HfCo4Au (F-43m)

This crystal was built from NbCo4Au (F-43m) by replacing Nb by Hf.

Structure relaxed by r2SCAN in our DFT code. Relaxed separately: the hybrid HSE06 (our DFT code) and PBEsol (our DFT code).

Computing times, on virtual CPUs of a shared AMD EPYC server
Method | k-points | One run
r2SCAN (our DFT code) | 9×9×9 | 70 s on 1 CPU
PBEsol (our DFT code) | 9×9×9 | 42 s on 1 CPU
LAK (VASP) | 9×9×9 | not given
MS-PBEl (VASP) | 9×9×9 | not given
HSE06 (our DFT code) | 7×7×7 | 54 s on 8 CPUs
PBEsol+DMFT (w2dynamics) | 16×16×16 | not given
One run is the wall time to compute the 6-atom cell from scratch, at fixed geometry with those k-points, plus any analysis of its bands, orbitals and charges, which differs between methods. DMFT's k-points and times are for primitive cells, which can have fewer atoms, and one run covers its bands and all the iterations of its loop.

r2SCAN tends to overstate a metal's moments. HSE06 tends to make a metal's bands too wide and its moments too large, so a GGA is often nearer to measurement. The density of states is a broadened average over interpolated bands, and can be 20% or more from the value at the Fermi level itself. The spins were started parallel, and another order may lie lower.

Property | Method and value
Formation energy (eV/atom) | r2SCAN gives −0.214, HSE06 gives −0.325, PBEsol gives −0.245
Spin moment per atom (μB) | r2SCAN gives 1.04, HSE06 gives 1.16, PBEsol gives 0.77
Volume per atom (Å³) | r2SCAN gives 13.27, HSE06 gives 14.12, PBEsol gives 12.76
Bulk modulus (GPa) | PBEsol gives 210
Density of states at E_F (states/eV per atom) | r2SCAN gives 1.05, HSE06 gives 0.24, PBEsol gives 1.48
Shear modulus (GPa) | PBEsol gives 84

It has no band gap in r2SCAN, and the states at the Fermi level are mainly Co d. It has none in HSE06 either. Dynamical mean-field theory (PBEsol+DMFT in w2dynamics; U = 7.3 eV and J = 0.88 eV on Co d) describes the paramagnet at 600 K. Such results depend on U and J. The paramagnet is a Fermi liquid. It has a mass enhancement of 2.1 and no large unscreened d moment.

At 0 K, r2SCAN finds no imaginary vibration at the zone centre.

The crystal is cubic (F-43m). Its primitive cell in JSON:
{"lattice_angstrom": [[0.0, 3.4145, 3.4145], [3.4145, 0.0, 3.4145], [3.4145, 3.4145, 0.0]], "species": ["Co", "Co", "Co", "Co", "Hf", "Au"], "fractional": [[0.3741, 0.8776, 0.3741], [0.3741, 0.3741, 0.8776], [0.3741, 0.3741, 0.3741], [0.8776, 0.3741, 0.3741], [0.0, 0.0, 0.0], [0.75, 0.75, 0.75]]}